Crystal record: Cs2Pb2STe2 (C2/m)

The starting structure is a calculated one from the Alexandria database (agm004545308).

Method
We optimised the atoms and lattice with plane-wave r2SCAN in our DFT code, keeping the symmetry. We then ran the hybrid HSE06 (VASP) on the result. For comparison we relaxed it with PBEsol (our DFT code) and the machine-learned potential MACE-MPA-0.

Computing times, on virtual CPUs of a shared AMD EPYC server
Method | k-points | One run
r2SCAN (our DFT code) | 6×6×4 | 2 min on 1 CPU
PBEsol (our DFT code) | 6×6×4 | 1.8 min on 1 CPU
TPSS (VASP) | 6×6×4 | not given
HSE06 (VASP) | 3×3×2 | not given
PBE0 (our DFT code) | 3×3×2 | 92 s on 1 CPU
MACE-MPA-0 | n/a | under 1 s on 1 CPU
One run is the wall time to compute the 7-atom cell from scratch, at fixed geometry with those k-points, plus any analysis of its bands, orbitals and charges, which differs between methods.

Spin-orbit coupling is left out of the properties listed below, though the crystal holds Pb and Te. The formation energy's elemental references include the S8 molecule.

Properties
Band gap (eV): r2SCAN gives 1.14, HSE06 gives 1.35, PBEsol gives 0.82
Formation energy (eV/atom): r2SCAN gives −0.876, PBEsol gives −0.688, MACE-MPA-0 gives −0.744
Volume per atom (Å³): r2SCAN gives 44.56, PBEsol gives 42.56, MACE-MPA-0 gives 46.56
Bulk modulus (GPa): PBEsol gives 13, MACE-MPA-0 gives 13
Harmonic-mean electron mass (m_e): r2SCAN gives 0.646, PBEsol gives 0.610
Harmonic-mean hole mass (m_e): r2SCAN gives 1.21, PBEsol gives 1.12

In r2SCAN the gap is indirect; the conduction edge is mainly Pb p. PBE0 typically makes a semiconductor's gap 0.5 eV too wide. The hybrid PBE0 in our DFT code disagrees on the band gap, giving 1.94 eV.

Stability
At 0 K, r2SCAN finds no imaginary vibration at the zone centre.

Structure
The crystal is monoclinic (C2/m). Its primitive cell in POSCAR format:
Cs2Pb2STe2
1.0
7.755 -2.6926 0.0634
7.755 2.6926 0.0634
-4.4902 0 7.4319
S Te Cs Pb
1 2 2 2
Direct
0 0 0
0.1812 0.1812 0.7188
0.8188 0.8188 0.2812
0.4469 0.4469 0.6912
0.5531 0.5531 0.3088
0.1944 0.1944 0.0882
0.8056 0.8056 0.9118